Relaxed structures: C4H6

In C4H6, every H atom was replaced by F, Cl or Br. Each began in the structure of C4H6, and the atoms and the lattice relaxed within its symmetry.

C4H6 (C2/m), relaxed in LDA (SIESTA):
{"group": "C2/m", "cell": {"a": 7.236, "b": 5.817, "c": 3.693, "beta": 102.85}, "sites": [["C", "4i", 0.0837, 0, 0.0898], ["C", "4i", 0.2188, 0.5, 0.7062], ["H", "4i", 0.2099, 0.5, 0.3975], ["H", "8j", 0.141, 0.3425, 0.7742]]}

C4F6 (R-3m), relaxed in HSE06+D3(BJ) (our DFT code):
{"group": "R-3m", "cell": {"a": 7.963, "c": 8.16}, "sites": [["C", "6c", 0, 0, 0.073], ["C", "6c", 0, 0, 0.2525], ["F", "18h", 0.0901, 0.1802, 0.6891]]}

C4Cl6 (C2/m), unstable to distortion according to a learned potential, relaxed in HSE06+D3(BJ) (our DFT code):
{"group": "C2/m", "cell": {"a": 8.503, "b": 10.83, "c": 5.774, "beta": 107.47}, "sites": [["C", "4i", 0.0672, 0, 0.0729], ["C", "4i", 0.2304, 0, 0.2445], ["Cl", "4i", 0.2182, 0, 0.5452], ["Cl", "8j", 0.1624, 0.3663, 0.8015]]}

C4Cl6 (C2/m), unstable to distortion according to a learned potential, relaxed in LDA (SIESTA) (doubtful: it relaxed to a cell whose proportions differ from the given one's by over 8%):
{"group": "C2/m", "cell": {"a": 7.816, "b": 9.715, "c": 5.464, "beta": 104.13}, "sites": [["C", "4i", 0.0716, 0, 0.0809], ["C", "4i", 0.2435, 0, 0.263], ["Cl", "4i", 0.2165, 0, 0.578], ["Cl", "8j", 0.1382, 0.3498, 0.7866]]}

C4Br6 (C2/m), unstable to distortion according to a learned potential, relaxed in HSE06+D3(BJ) (our DFT code):
{"group": "C2/m", "cell": {"a": 9.024, "b": 11.814, "c": 6.004, "beta": 110.34}, "sites": [["Br", "4i", 0.2233, 0, 0.5618], ["Br", "8j", 0.1694, 0.3653, 0.813], ["C", "4i", 0.0657, 0, 0.0725], ["C", "4i", 0.2234, 0, 0.2392]]}

C4Br6 (C2/m), unstable to distortion according to a learned potential, relaxed in LDA (SIESTA):
{"group": "C2/m", "cell": {"a": 8.411, "b": 11.233, "c": 5.654, "beta": 107.54}, "sites": [["Br", "4i", 0.2243, 0, 0.5963], ["Br", "8j", 0.1524, 0.3569, 0.8036], ["C", "4i", 0.0694, 0, 0.0808], ["C", "4i", 0.2342, 0, 0.2572]]}
